WVS2Te2 (P-6m2)

This crystal was built from WMoS2Te2 (P-6m2; itself made from MoS2 by substitution) by replacing Mo by V.

PBE+D3(BJ): plane-wave DFT (GPAW), gave the structure
r2SCAN: meta-GGA DFT (VASP), at the PBE+D3(BJ) geometry
LDA: plane-wave DFT (VASP), at the PBE+D3(BJ) geometry

Computing times, on virtual CPUs of a shared server
Method | k-points | One run
PBE+D3(BJ) (GPAW) | 13×13×3 | 5.3 min on 2 CPUs
LDA (VASP) | 13×13×3 | not given
r2SCAN (VASP) | 13×13×3 | not given
One run is the wall time to compute the 6-atom cell from scratch, at fixed geometry with those k-points, plus any analysis of its bands, orbitals and charges, which differs between methods.

The density of states is a broadened average over interpolated bands, and can be 20% or more from the value at the Fermi level itself. The formation energy's elemental references include the S8 molecule. Bulk WVS2Te2 was computed with parallel spins. At its relaxed geometry under PBE+D3(BJ), one antiparallel start ends about 35 meV per magnetic atom higher, and no other order was tried.

The crystal is hexagonal (P-6m2). Its primitive cell in JSON:
{"lattice_angstrom": [[3.2643, 0.0, 0.0], [-1.6322, 2.827, 0.0], [0.0, 0.0, 13.0507]], "species": ["S", "S", "V", "Te", "Te", "W"], "fractional": [[0.3333, 0.6667, 0.1179], [0.3333, 0.6667, 0.8821], [0.3333, 0.6667, 0.5], [0.6667, 0.3333, 0.3564], [0.6667, 0.3333, 0.6436], [0.6667, 0.3333, 0.0]]}

Formation energy (eV/atom): PBE+D3(BJ) gives −0.559
Spin moment per atom (μB): PBE+D3(BJ) gives 0.15, r2SCAN gives 0.17, LDA gives 0.15
Volume per atom (Å³): PBE+D3(BJ) gives 20.07
Density of states at E_F (states/eV per atom): PBE+D3(BJ) gives 0.39, r2SCAN gives 0.28, LDA gives 0.49

It has no band gap in PBE+D3(BJ), and the states at the Fermi level are mainly V d and Te p.